Ca3Pb3Nb4S16 (C2/m)

Ca3Pb3Nb4S16 was derived from Ba3Pb3V4S16 (C2/m; itself made from Ba3V2O8 by substitution) by replacing V by Nb, then replacing Ba by Ca.

How was it computed?
We optimised the atoms and lattice with plane-wave PBEsol in VASP, keeping the symmetry. We then ran the hybrid HSE06@PBE (GPAW) on the result.

Computing times, on virtual CPUs of a shared server
Method | k-points | One run
PBEsol (VASP) | 3×3×2 | not given
HSE06@PBE (GPAW) | 2×2×1 | 2.4 min on 8 CPUs
One run is the wall time to compute the 26-atom cell from scratch, at fixed geometry with those k-points, plus any analysis of its bands, orbitals and charges, which differs between methods.

An atom moved by 0.9 Å as the cell relaxed, so its bonds may not be those that it was built with. A machine-learned potential finds that this structure, once disturbed, distorts and gains at least 65 meV per atom. The HSE06@PBE k-mesh misses a band edge, which was reached by a step of 0.10 eV along the PBEsol bands. Spin-orbit coupling is left out of the properties listed below, though the crystal holds Pb. The formation energy's elemental references include the S8 molecule.

What does the calculation predict?
Property | Method and value
Band gap (eV) | PBEsol gives 1.34, HSE06@PBE gives 2.32
Formation energy (eV/atom) | PBEsol gives −0.950
Volume per atom (Å³) | PBEsol gives 25.79
Harmonic-mean electron mass (m_e) | PBEsol gives 0.823

In PBEsol the gap is indirect; the valence edge is mainly S p; the conduction edge is mainly Nb d.

What is known of its stability?
At 0 K, the machine-learned potential PET-OMAD-S finds it unstable, with imaginary vibration at the zone centre (down to 68i cm⁻¹).

Where are the atoms?
Monoclinic, C2/m (No. 12), with a = 16.830 Å, b = 6.860 Å, c = 12.687 Å, β = 113.7°
S 4i (0.0573, 0, 0.3842), 4i (0.4601, 0, 0.1270), 8j (0.3607, 0.230, 0.3499), 4i (0.8640, 0, 0.0986), 8j (0.1486, 0.231, 0.1552), 4i (0.3443, 0, 0.5825)
Nb 4i (0.0864, 0, 0.7079), 4i (0.6035, 0, 0.2214)
Ca 4i (0.2113, 0, 0.3588), 2d (0, 1/2, 1/2)
Pb 4i (0.3044, 0, 0.1464), 2a (0, 0, 0)